Relaxed structures: NbO2

In NbO2, every Nb atom was replaced by Si, Ti or Ta. Each began in the structure of NbO2, and the atoms and the lattice relaxed within its symmetry.

TiO2 (P42/mnm), held on the lattice of NbO2, relaxed in r2SCAN (VASP):
{"group": "P4_2/mnm", "cell": {"a": 4.942, "c": 2.891}, "sites": [["O", "4f", 0.1873, 0.8127, 0.5], ["Ti", "2a", 0, 0, 0]]}
